Computed properties of LaCoAl2 (Cmmm)

The starting structure is that of LaNiGa2 (Cmmm), with Ga replaced by Al and Ni replaced by Co.

Method
PBE: plane-wave DFT (Quantum ESPRESSO), gave the structure
PET-OMat-S: machine-learned potential, relaxed for itself

Computing times, on virtual CPUs of a shared server
Method | k-points | One run
PBE (Quantum ESPRESSO) | 9×9×9 | 3.4 min on 8 CPUs
revTPSS (VASP) | 9×9×9 | not given
PET-OMat-S | n/a | under 1 s on 1 CPU
One run is the wall time to compute the 8-atom cell from scratch, at fixed geometry with those k-points, plus any analysis of its bands, orbitals and charges, which differs between methods.

The density of states is a broadened average over interpolated bands, and can be 20% or more from the value at the Fermi level itself. The properties listed below are for a state with no moment on Co.

Structure
The crystal is orthorhombic (Cmmm). Its primitive cell in fractional coordinates:
a, b, c = 4.269, 4.23, 9.266 Å; α, β, γ = 90°, 76.68°, 90°
Al 0.5 0 0
Al 0 0.5 0
Al 0.706 0.5 0.588
Al 0.294 0.5 0.412
Co 0.5697 0.5 0.8606
Co 0.4303 0.5 0.1394
La 0.8595 0 0.281
La 0.1405 0 0.719

Stability
At 0 K, PET-OMat-S finds it unstable, with imaginary vibration in a supercell of 32 atoms (down to 43i cm⁻¹).

Properties
Property | Method and value
Formation energy (eV/atom) | PBE gives −0.401, PET-OMat-S gives −0.412
Volume per atom (Å³) | PBE gives 20.35, PET-OMat-S gives 20.33
Bulk modulus (GPa) | PET-OMat-S gives 64
Density of states at E_F (states/eV per atom) | PBE gives 0.95

It has no band gap in PBE.